IrAgCu2Ga4 (P3m1)

This crystal was modelled from IrAgCu2Al4 (P3m1; itself made from IrAl3 by substitution) by replacing Al by Ga.

r2SCAN: meta-GGA DFT (VASP), gave the structure
MACE-MPA-0: machine-learned potential, relaxed for itself

Computing times, on virtual CPUs of a shared Intel Xeon server
Method | k-points | One run
r2SCAN (VASP) | 11×11×5 | not given
r2SCAN (GPAW) | 11×11×5 | 1.8 min on 8 CPUs
SCAN (GPAW) | 11×11×5 | 6.6 min on 2 CPUs
mBEEF (VASP) | 11×11×5 | not given
HSE06 (VASP) | 10×10×4 | not given
MACE-MPA-0 | n/a | under 1 s on 1 CPU
One run is the wall time to compute the 8-atom cell from scratch, at fixed geometry with those k-points, plus any analysis of its bands, orbitals and charges, which differs between methods. HSE06 (VASP) takes its exact exchange from every second k-point along each axis.

The density of states is a broadened average over interpolated bands, and can be 20% or more from the value at the Fermi level itself.

data_IrAgCu2Ga4
_symmetry_space_group_name_H-M 'P3m1'
_symmetry_Int_Tables_number 156
_cell_length_a 4.223
_cell_length_b 4.223
_cell_length_c 7.932
_cell_angle_alpha 90
_cell_angle_beta 90
_cell_angle_gamma 120
loop_
_atom_site_label
_atom_site_fract_x
_atom_site_fract_y
_atom_site_fract_z
Ga1 0 0 0.7022
Ga2 0.6667 0.3333 0.0728
Ga3 0.6667 0.3333 0.4223
Ga4 0.3333 0.6667 0.8943
Cu1 0 0 0.3736
Cu2 0.3333 0.6667 0.5578
Ag1 0.3333 0.6667 0.223
Ir1 0.6667 0.3333 0.754

At 0 K, MACE-MPA-0 finds almost no stiffness against one strain.

Method | Formation energy (eV/atom) | Volume per atom (Å³) | Density of states at E_F (states/eV per atom)
r2SCAN | −0.153 | 15.31 | 0.22
MACE-MPA-0 | −0.144 | 15.79 | n/a

It has no band gap in r2SCAN. It has none in HSE06 either.